Relaxed structures: Ag5Al3

In Ag5Al3, every Ag atom was replaced by Cd or Au. Each began in the structure of Ag5Al3, and the atoms and the lattice relaxed within its symmetry.

Ag5Al3 (P4/mmm), relaxed in r2SCAN (VASP):
{"group": "P4/mmm", "cell": {"a": 6.041, "c": 3.578}, "sites": [["Ag", "1a", 0, 0, 0], ["Ag", "4k", 0.257, 0.257, 0.5], ["Al", "1c", 0.5, 0.5, 0], ["Al", "2f", 0, 0.5, 0]]}

Ag5Al3 (P4/mmm), relaxed in PBEsol (VASP):
{"group": "P4/mmm", "cell": {"a": 5.996, "c": 3.565}, "sites": [["Ag", "1a", 0, 0, 0], ["Ag", "4k", 0.2563, 0.2563, 0.5], ["Al", "1c", 0.5, 0.5, 0], ["Al", "2f", 0, 0.5, 0]]}

Ag5Al3 (P4/mmm), relaxed in MS-B86bl (VASP):
{"group": "P4/mmm", "cell": {"a": 6.056, "c": 3.555}, "sites": [["Ag", "1a", 0, 0, 0], ["Ag", "4k", 0.2575, 0.2575, 0.5], ["Al", "1c", 0.5, 0.5, 0], ["Al", "2f", 0, 0.5, 0]]}

Cd5Al3 (P4/mmm), unstable to distortion according to a learned potential, relaxed in PBEsol (VASP):
{"group": "P4/mmm", "cell": {"a": 6.031, "c": 4.307}, "sites": [["Al", "1c", 0.5, 0.5, 0], ["Al", "2f", 0, 0.5, 0], ["Cd", "1a", 0, 0, 0], ["Cd", "4k", 0.2529, 0.2529, 0.5]]}

Cd5Al3 (P4/mmm), unstable to distortion according to a learned potential, relaxed in MS-B86bl (VASP):
{"group": "P4/mmm", "cell": {"a": 6.08, "c": 4.329}, "sites": [["Al", "1c", 0.5, 0.5, 0], ["Al", "2f", 0, 0.5, 0], ["Cd", "1a", 0, 0, 0], ["Cd", "4k", 0.253, 0.253, 0.5]]}

Au5Al3 (P4/mmm), unstable to distortion according to a learned potential, relaxed in r2SCAN (VASP):
{"group": "P4/mmm", "cell": {"a": 6.196, "c": 3.405}, "sites": [["Al", "1c", 0.5, 0.5, 0], ["Al", "2f", 0, 0.5, 0], ["Au", "1a", 0, 0, 0], ["Au", "4k", 0.2645, 0.2645, 0.5]]}

Au5Al3 (P4/mmm), unstable to distortion according to a learned potential, relaxed in PBEsol (VASP):
{"group": "P4/mmm", "cell": {"a": 6.159, "c": 3.396}, "sites": [["Al", "1c", 0.5, 0.5, 0], ["Al", "2f", 0, 0.5, 0], ["Au", "1a", 0, 0, 0], ["Au", "4k", 0.2633, 0.2633, 0.5]]}

Au5Al3 (P4/mmm), unstable to distortion according to a learned potential, relaxed in MS-B86bl (VASP):
{"group": "P4/mmm", "cell": {"a": 6.166, "c": 3.401}, "sites": [["Al", "1c", 0.5, 0.5, 0], ["Al", "2f", 0, 0.5, 0], ["Au", "1a", 0, 0, 0], ["Au", "4k", 0.2632, 0.2632, 0.5]]}

Cd5Al3 (P4/mmm), held on the lattice of Ag5Al3, relaxed in r2SCAN (VASP):
{"group": "P4/mmm", "cell": {"a": 6.041, "c": 3.578}, "sites": [["Al", "1c", 0.5, 0.5, 0], ["Al", "2f", 0, 0.5, 0], ["Cd", "1a", 0, 0, 0], ["Cd", "4k", 0.256, 0.256, 0.5]]}

Cd5Al3 (P4/mmm), held on the lattice of Ag5Al3, relaxed in PBEsol (VASP):
{"group": "P4/mmm", "cell": {"a": 5.997, "c": 3.565}, "sites": [["Al", "1c", 0.5, 0.5, 0], ["Al", "2f", 0, 0.5, 0], ["Cd", "1a", 0, 0, 0], ["Cd", "4k", 0.2557, 0.2557, 0.5]]}

Cd5Al3 (P4/mmm), held on the lattice of Ag5Al3, relaxed in MS-B86bl (VASP):
{"group": "P4/mmm", "cell": {"a": 6.055, "c": 3.555}, "sites": [["Al", "1c", 0.5, 0.5, 0], ["Al", "2f", 0, 0.5, 0], ["Cd", "1a", 0, 0, 0], ["Cd", "4k", 0.2557, 0.2557, 0.5]]}
